Computed properties of SrScNiAs2 (I-4m2)

SrScNiAs2 was modelled from SrTiNiAs2 (I-4m2) by replacing Ti by Sc.

How was it computed?
Our DFT code relaxed the cell in r2SCAN, with our DFT code's soft PAW datasets, plane waves to 500 eV, Gaussian smearing of 0.1 eV. A copy was also relaxed with the hybrid HSE06 (our DFT code), PBEsol (our DFT code) and the machine-learned potential PET-OMat-S.

Computing times, on virtual CPUs of a shared AMD EPYC server
Method | k-points | One run
r2SCAN (our DFT code) | 10×10×10 | 80 s on 1 CPU
PBEsol (our DFT code) | 10×10×10 | 42 s on 1 CPU
SCAN+rVV10 (VASP) | 10×10×10 | not given
r2SCAN+rVV10 (our DFT code) | 10×10×10 | 2 min on 1 CPU
HSE06 (our DFT code) | 10×10×10 | 68 s on 12 CPUs
PET-OMat-S | n/a | under 1 s on 1 CPU
PBEsol+DMFT (w2dynamics) | 10×10×10 | not given
One run is the wall time to compute the 5-atom cell from scratch, at fixed geometry with those k-points, plus any analysis of its bands, orbitals and charges, which differs between methods. DMFT's k-points and times are for primitive cells, which can have fewer atoms, and one run covers its bands and all the iterations of its loop.

The properties listed below are for a state with no moment on Ni. HSE06 tends to make a metal's bands too wide and its moments too large, so a GGA is often nearer to measurement. The density of states is a broadened average over interpolated bands, and can be 20% or more from the value at the Fermi level itself.

What does the calculation predict?
Property | r2SCAN | HSE06 | PBEsol | PET-OMat-S
Formation energy (eV/atom) | −1.045 | −1.001 | −0.930 | −0.911
Volume per atom (Å³) | 21.67 | 21.44 | 20.71 | 21.64
Bulk modulus (GPa) | n/a | n/a | 62 | 54
Density of states at E_F (states/eV per atom) | 0.64 | 0.53 | 0.65 | n/a
Shear modulus (GPa) | n/a | n/a | 26 | 22
Debye temperature from elasticity (K) | n/a | n/a | 262 | 245
Highest phonon at Γ (cm⁻¹) | 309 | 310 | 311 | 305

It has no band gap in r2SCAN, and the states at the Fermi level are mainly Ni d and As p. It has none in HSE06 either. Dynamical mean-field theory (PBEsol+DMFT in w2dynamics; U = 8.5 eV and J = 0.93 eV on Ni d; a static U of 2 eV on As p) describes the paramagnet at 600 K. Such results depend on U and J, and some true Mott insulators stay metals. The paramagnet is a Fermi liquid. It has a mass enhancement of 1.9 and no large unscreened d moment.

What is known of its stability?
At 0 K, r2SCAN finds no imaginary vibration at the zone centre.

Where are the atoms?
data_SrScNiAs2
_symmetry_space_group_name_H-M 'I-4m2'
_symmetry_Int_Tables_number 119
_cell_length_a 4.075
_cell_length_b 4.075
_cell_length_c 13.051
_cell_angle_alpha 90
_cell_angle_beta 90
_cell_angle_gamma 90
loop_
_atom_site_label
_atom_site_fract_x
_atom_site_fract_y
_atom_site_fract_z
Sc1 0 0.5 0.25
Ni1 0.5 0 0.25
As1 0 0 0.3692
Sr1 0 0 0